Computed properties of SrCa2Se3 (P-3m1)

SrCa2Se3 was built from SrCa2S3 (P-3m1) by replacing S by Se.

VASP relaxed the cell in r2SCAN, with PBE PAW potentials (Ca_sv, Se, Sr_sv), a 450 eV cutoff, Gaussian smearing of 0.02 eV. That geometry also served for the hybrid HSE06 (VASP).

Computing times, on virtual CPUs of a shared Intel Xeon server
Method | k-points | One run
r2SCAN (VASP) | 7×7×3 | 2.1 min on 1 CPU
mBJ (VASP) | 7×7×3 | 1.7 min on 1 CPU
DD-RSH-CAM (VASP) | 4×4×2 | 3.5 min on 2 CPUs
HSE06 (VASP) | 4×4×2 | 3.5 min on 2 CPUs
One run is the wall time to compute the 6-atom cell from scratch, at fixed geometry with those k-points, plus any analysis of its bands, orbitals and charges, which differs between methods. One run of DD-RSH-CAM (VASP) leaves out the run for its permittivity. Semilocal runs correct the energies, forces and stresses of HSE06 (VASP) for a coarse k-mesh, and a single run's time leaves them out.

A mobility here is the drift mobility that phonons alone allow, with no impurities, defects or alloy disorder; a Hall mobility can be 0.6 to 2 times that. It is from the Boltzmann equation at the r2SCAN geometry, with bands fitted to a separate HSE06 run and spin–orbit coupling added. The phonons and couplings are PBEsol's, as the program for them takes no meta-GGA. The phonons are adjusted to match the speeds of sound and zone-centre vibrations of r2SCAN (VASP), and PBEsol's permittivity is lowered by a rule tuned to measured ones. In tests with r2SCAN the mobility was 0.7 to 1.2 times the highest measured one for the purest crystals (Si, Ge, GaAs and InP). Across 33 crystals this ratio was typically 1.3, as it was with PBEsol, and between 0.8 and 5 in four cases out of five. A change of under about 10% can be numerical. The HSE06 k-mesh is coarse, which can put its gap about 0.05 eV off.

Band gap (eV): r2SCAN gives 2.54, HSE06 gives 3.03
Formation energy (eV/atom): r2SCAN gives −2.330
Volume per atom (Å³): r2SCAN gives 27.76
Electron mobility at 300 K (mean over directions), in cm²/(V s): r2SCAN gives 60.4

In r2SCAN the gap is indirect; the valence edge is mainly Se p; the conduction edge is mainly Ca d and Sr d. GAM in the program VASP disagrees on the formation energy, giving −1.637 eV/atom. GLLB-SC in the program GPAW has no result, as it didn't converge within the allowed steps.

At 0 K, r2SCAN finds no imaginary vibration at the zone centre.

The crystal is trigonal, P-3m1 (No. 164), with a = 4.281 Å, c = 10.493 Å. Its sites are Se 1b (0, 0, 1/2), 2d (2/3, 1/3, 0.1781); Ca 2d (1/3, 2/3, 0.3387); Sr 1a (0, 0, 0).